Magnetic moments of DyY2CoGe2 (Pnma)

The starting structure is that of Y3NiGe2 (Pnma), with the Y on one of its sites replaced by Dy, and Ni replaced by Co.

Method
VASP relaxed the atoms and the lattice in PBE, with PBE PAW potentials (Co, Ge_d, Y_sv, Dy_3), a 520 eV cutoff, Gaussian smearing of 0.1 eV and 2×7×3 k-points along the computed cell's own vectors. The spins are collinear and spin–orbit coupling is left out, so no moment has an orbital part. An atom's moment is the part within a sphere round it, so the atoms' moments needn't add up to the cell's.

Computing times, on virtual CPUs of a shared Intel Xeon server
Method | k-points | Work | Runs | Total CPU time
PBE (VASP) | 2×7×3 | 1 cell of 24 atoms, relaxed | 4 | 7.8 h
A total includes any relaxation, mostly from another method's geometry, and further runs for band edges, spin states, other properties or references, whose cells and meshes can differ.

The 4f electrons of Dy are frozen in the core, as in Dy³⁺, so no computed moment includes theirs. By Hund's rules the free ion has 10 μB, from spin and orbit together, and a crystal's field can lower that. The PBE formation energy is against the pure elements, each relaxed by the same method, and has no fitted corrections. In a test on known compounds, such values lay typically 0.05 eV per atom from measured enthalpies, and over 0.18 in one case of ten. It doesn't show whether the crystal is stable against other compounds.

Results
Net spin moment of the 24-atom cell, without the 4f electrons of Dy: PBE gives 0.00 μB
Formation energy: PBE gives −0.741 eV/atom
Volume: PBE gives 22.18 Å³ per atom

In PBE the state given has no atom with a moment of 0.1 μB or more, and no gap or one of under 0.1 eV. Its spins started with sizes of 2.5 μB on Co. The crystal was first relaxed from a start with parallel spins, and two other patterns of signs were then tried at that geometry. Both ended with much the same moments as the first. An order that wasn't tried may lie lower. The relaxation kept the symmetry of the atoms and their starting spins. Any distortions of under 0.02 Å were then averaged out.

Structure
The crystal is orthorhombic, Pnma (No. 62), with a = 11.534 Å, b = 4.124 Å, c = 11.192 Å. These and the sites are of the conventional cell, and the computed one has 24 atoms.

Element | Site | Position | Spin moment in PBE, without the 4f electrons of Dy (μB)
Co | 4c | 0.1323, 1/4, 0.1316 | 0.00
Ge | 4c | 0.0171, 3/4, 0.1845 | 0.00
Ge | 4c | 0.3073, 1/4, 0.0036 | 0.00
Y | 4c | 0.0548, 1/4, 0.3701 | 0.00
Y | 4c | 0.3800, 1/4, 0.4448 | 0.00
Dy | 4c | 0.2249, 1/4, 0.7024 | 0.00